Relaxed structures: MgLaSn

Films of MgLaSn with (100) faces were cut to different thicknesses. Each has the bulk's composition, and bare surfaces. Indices refer to the conventional cell of the ordered crystal (P4/nmm). The in-plane lattice was held at the bulk's, and all atoms relaxed.

MgLaSn (P4/nmm), relaxed in r2SCAN+SOC (our DFT code):
{"group": "P4/nmm", "origin": 2, "cell": {"a": 4.65, "c": 7.897}, "sites": [["La", "2c", 0.25, 0.25, 0.6584], ["Mg", "2a", 0.25, 0.75, 0], ["Sn", "2c", 0.25, 0.25, 0.2368]]}

MgLaSn (P4/nmm), relaxed in optB88-vdW (SIESTA):
{"group": "P4/nmm", "origin": 2, "cell": {"a": 4.618, "c": 8.048}, "sites": [["La", "2c", 0.25, 0.25, 0.653], ["Mg", "2a", 0.25, 0.75, 0], ["Sn", "2c", 0.25, 0.25, 0.2375]]}

The (100) surface of MgLaSn (P4/nmm), 4.6 Å film, relaxed in r2SCAN (our DFT code):
6
Lattice="4.6558 0 0 0 7.8799 0 0 0 15.3015" pbc="T T F"
Mg 2.328 0.143 6.342
La 0 5.202 6.524
Sn 0 1.851 6.747
Sn 2.328 6.029 8.554
La 2.328 2.677 8.778
Mg 0 7.737 8.959

The (100) surface of MgLaSn (P4/nmm), 4.6 Å film, relaxed in PBEsol (our DFT code):
6
Lattice="4.6028 0 0 0 7.7872 0 0 0 15.3015" pbc="T T F"
Mg 2.301 0.109 6.355
La 0 5.125 6.579
Sn 0 1.838 6.716
Sn 2.301 5.949 8.586
La 2.301 2.662 8.723
Mg 0 7.678 8.946

The (100) surface of MgLaSn (P4/nmm), 4.6 Å film, relaxed in r2SCAN+SOC (our DFT code):
6
Lattice="4.65 0 0 0 7.8961 0 0 0 15.3015" pbc="T T F"
Mg 2.325 0.143 6.347
La 0 5.207 6.524
Sn 0 1.856 6.749
Sn 2.325 6.04 8.552
La 2.325 2.689 8.777
Mg 0 7.753 8.954

The (100) surface of MgLaSn (P4/nmm), 4.6 Å film, relaxed in optB88-vdW (SIESTA):
6
Lattice="4.6171 0 0 0 8.0522 0 0 0 15.3015" pbc="T T F"
Mg 2.309 0.067 6.381
Sn 0 1.924 6.639
La 0 5.274 6.582
La 2.309 2.778 8.719
Sn 2.309 6.128 8.663
Mg 0 7.985 8.921

The (100) surface of MgLaSn (P4/nmm), 9.2 Å film, relaxed in r2SCAN (our DFT code):
12
Lattice="4.6558 0 0 0 7.8799 0 0 0 19.9044" pbc="T T F"
Mg 2.328 0.207 6.225
La 0 5.301 6.485
Sn 0 1.922 6.566
Mg 0 0.063 8.75
Sn 2.328 6.033 8.7
La 2.328 2.705 8.854
La 0 5.175 11.051
Sn 0 1.847 11.205
Mg 2.328 7.817 11.155
Sn 2.328 5.958 13.338
La 2.328 2.579 13.42
Mg 0 7.673 13.679

The (100) surface of MgLaSn (P4/nmm), 9.2 Å film, relaxed in PBEsol (our DFT code):
12
Lattice="4.6028 0 0 0 7.7872 0 0 0 19.9044" pbc="T T F"
Mg 2.301 0.171 6.292
Sn 0 1.91 6.583
La 0 5.189 6.552
Sn 2.301 5.937 8.719
Mg 0 0.052 8.76
La 2.301 2.67 8.879
La 0 5.118 11.025
Mg 2.301 7.735 11.144
Sn 0 1.85 11.185
Sn 2.301 5.877 13.321
La 2.301 2.599 13.352
Mg 0 7.616 13.612

The (100) surface of MgLaSn (P4/nmm), 9.2 Å film, relaxed in r2SCAN+SOC (our DFT code):
12
Lattice="4.65 0 0 0 7.8961 0 0 0 19.9044" pbc="T T F"
Mg 2.325 0.205 6.23
La 0 5.308 6.488
Sn 0 1.925 6.569
Sn 2.325 6.045 8.702
Mg 0 0.063 8.75
La 2.325 2.714 8.855
La 0 5.182 11.049
Sn 0 1.851 11.202
Mg 2.325 7.833 11.154
Sn 2.325 5.971 13.335
La 2.325 2.588 13.417
Mg 0 7.691 13.675

The (100) surface of MgLaSn (P4/nmm), 9.2 Å film, relaxed in optB88-vdW (SIESTA):
12
Lattice="4.6171 0 0 0 8.0522 0 0 0 19.9044" pbc="T T F"
Mg 2.309 0.082 6.254
Sn 0 1.918 6.509
La 0 5.297 6.541
Mg 0 0.05 8.748
Sn 2.309 6.133 8.733
La 2.309 2.789 8.847
La 0 5.263 11.057
Sn 0 1.919 11.172
Mg 2.309 8.003 11.156
La 2.309 2.756 13.363
Sn 2.309 6.134 13.395
Mg 0 7.97 13.65

The (100) surface of MgLaSn (P4/nmm), 13.8 Å film, relaxed in r2SCAN (our DFT code):
18
Lattice="4.6558 0 0 0 7.8799 0 0 0 24.5073" pbc="T T F"
Mg 2.328 0.181 6.214
Sn 0 1.896 6.504
La 0 5.271 6.492
Mg 0 0.06 8.712
Sn 2.328 6.003 8.708
La 2.328 2.713 8.788
La 0 5.215 11.028
Mg 2.328 0.006 11.077
Sn 0 1.851 11.136
Sn 2.328 6.029 13.372
Mg 0 7.874 13.431
La 2.328 2.665 13.479
La 0 5.167 15.719
Sn 0 1.877 15.799
Mg 2.328 7.82 15.795
La 2.328 2.609 18.016
Sn 2.328 5.984 18.003
Mg 0 7.699 18.293

The (100) surface of MgLaSn (P4/nmm), 13.8 Å film, relaxed in PBEsol (our DFT code):
18
Lattice="4.6028 0 0 0 7.7872 0 0 0 24.5073" pbc="T T F"
Mg 2.301 0.142 6.304
Sn 0 1.878 6.543
La 0 5.16 6.59
Mg 0 0.053 8.753
La 2.301 2.675 8.827
Sn 2.301 5.913 8.756
La 0 5.156 11.041
Mg 2.301 0.011 11.092
Sn 0 1.865 11.146
Sn 2.301 5.922 13.361
Mg 0 7.777 13.415
La 2.301 2.631 13.467
La 0 5.112 15.68
Sn 0 1.874 15.751
Mg 2.301 7.734 15.754
La 2.301 2.628 17.917
Sn 2.301 5.909 17.964
Mg 0 7.645 18.203

The (100) surface of MgLaSn (P4/nmm), 13.8 Å film, relaxed in r2SCAN+SOC (our DFT code):
18
Lattice="4.65 0 0 0 7.8961 0 0 0 24.5073" pbc="T T F"
Mg 2.325 0.181 6.22
Sn 0 1.901 6.511
La 0 5.279 6.496
Mg 0 0.061 8.715
Sn 2.325 6.016 8.712
La 2.325 2.723 8.792
La 0 5.222 11.029
Mg 2.325 0.006 11.077
Sn 0 1.854 11.137
Sn 2.325 6.042 13.37
Mg 0 7.891 13.43
La 2.325 2.674 13.478
La 0 5.173 15.715
Sn 0 1.88 15.795
Mg 2.325 7.835 15.793
La 2.325 2.617 18.012
Sn 2.325 5.995 17.996
Mg 0 7.715 18.287

The (100) surface of MgLaSn (P4/nmm), 13.8 Å film, relaxed in optB88-vdW (SIESTA):
18
Lattice="4.6171 0 0 0 8.0522 0 0 0 24.5073" pbc="T T F"
Mg 2.309 0.102 6.247
Sn 0 1.931 6.477
La 0 5.31 6.554
Mg 0 0.065 8.722
Sn 2.309 6.131 8.74
La 2.309 2.801 8.807
La 0 5.27 11.038
Mg 2.309 0.008 11.085
Sn 0 1.905 11.144
Sn 2.309 6.147 13.363
Mg 0 8.044 13.422
La 2.309 2.782 13.469
La 0 5.251 15.7
Sn 0 1.921 15.767
Mg 2.309 7.988 15.785
La 2.309 2.742 17.954
Sn 2.309 6.121 18.031
Mg 0 7.95 18.261

The (100) surface of MgLaSn (P4/nmm), 18.4 Å film, relaxed in r2SCAN (our DFT code):
24
Lattice="4.6558 0 0 0 7.8799 0 0 0 29.1102" pbc="T T F"
Mg 2.328 0.201 6.181
Sn 0 1.92 6.477
La 0 5.292 6.47
Mg 0 0.072 8.682
Sn 2.328 6.018 8.687
La 2.328 2.726 8.76
La 0 5.21 11.011
Sn 0 1.842 11.099
Mg 2.328 7.876 11.057
La 2.328 2.681 13.416
Sn 2.328 6.002 13.369
Mg 0 7.87 13.397
Mg 2.328 0.01 15.713
Sn 0 1.877 15.741
La 0 5.199 15.695
Sn 2.328 6.038 18.011
Mg 0 0.004 18.053
La 2.328 2.67 18.099
Sn 0 1.862 20.423
La 0 5.154 20.351
Mg 2.328 7.808 20.428
La 2.328 2.588 22.64
Sn 2.328 5.96 22.633
Mg 0 7.679 22.93

The (100) surface of MgLaSn (P4/nmm), 18.4 Å film, relaxed in PBEsol (our DFT code):
24
Lattice="4.6028 0 0 0 7.7872 0 0 0 29.1102" pbc="T T F"
Mg 2.301 0.152 6.296
Sn 0 1.889 6.544
La 0 5.173 6.594
Mg 0 0.055 8.751
La 2.301 2.679 8.823
Sn 2.301 5.915 8.762
Mg 2.301 0 11.097
Sn 0 1.858 11.134
La 0 5.151 11.053
La 2.301 2.644 13.433
Sn 2.301 5.901 13.381
Mg 0 7.78 13.409
Mg 2.301 0.008 15.701
Sn 0 1.886 15.729
La 0 5.143 15.677
Mg 0 0 18.013
Sn 2.301 5.929 17.976
La 2.301 2.637 18.057
Sn 0 1.872 20.348
La 0 5.108 20.287
Mg 2.301 7.732 20.36
La 2.301 2.614 22.516
Sn 2.301 5.898 22.567
Mg 0 7.635 22.814

The (100) surface of MgLaSn (P4/nmm), 18.4 Å film, relaxed in r2SCAN+SOC (our DFT code):
24
Lattice="4.65 0 0 0 7.8961 0 0 0 29.1102" pbc="T T F"
Mg 2.325 0.2 6.189
Sn 0 1.923 6.487
La 0 5.3 6.477
Mg 0 0.071 8.688
Sn 2.325 6.029 8.694
La 2.325 2.734 8.765
La 0 5.216 11.015
Sn 0 1.846 11.103
Mg 2.325 7.891 11.06
La 2.325 2.69 13.417
Sn 2.325 6.014 13.369
Mg 0 7.886 13.398
Mg 2.325 0.01 15.712
Sn 0 1.882 15.741
La 0 5.206 15.693
Mg 0 0.005 18.05
Sn 2.325 6.05 18.007
La 2.325 2.68 18.095
La 0 5.162 20.345
Sn 0 1.867 20.416
Mg 2.325 7.825 20.422
La 2.325 2.596 22.634
Sn 2.325 5.973 22.623
Mg 0 7.696 22.922

The (100) surface of MgLaSn (P4/nmm), 18.4 Å film, relaxed in optB88-vdW (SIESTA):
24
Lattice="4.6171 0 0 0 8.0522 0 0 0 29.1102" pbc="T T F"
Mg 2.309 0.109 6.242
Sn 0 1.943 6.468
La 0 5.323 6.555
Mg 0 0.075 8.718
Sn 2.309 6.143 8.745
La 2.309 2.813 8.794
La 0 5.274 11.048
Mg 2.309 0.011 11.085
Sn 0 1.91 11.127
La 2.309 2.795 13.433
Sn 2.309 6.138 13.372
Mg 0 8.05 13.406
Mg 2.309 0.002 15.704
Sn 0 1.914 15.738
La 0 5.257 15.677
Sn 2.309 6.142 17.984
Mg 0 8.041 18.025
La 2.309 2.778 18.062
La 0 5.24 20.316
Sn 0 1.909 20.366
Mg 2.309 7.977 20.392
La 2.309 2.729 22.555
Sn 2.309 6.109 22.642
Mg 0 7.944 22.868
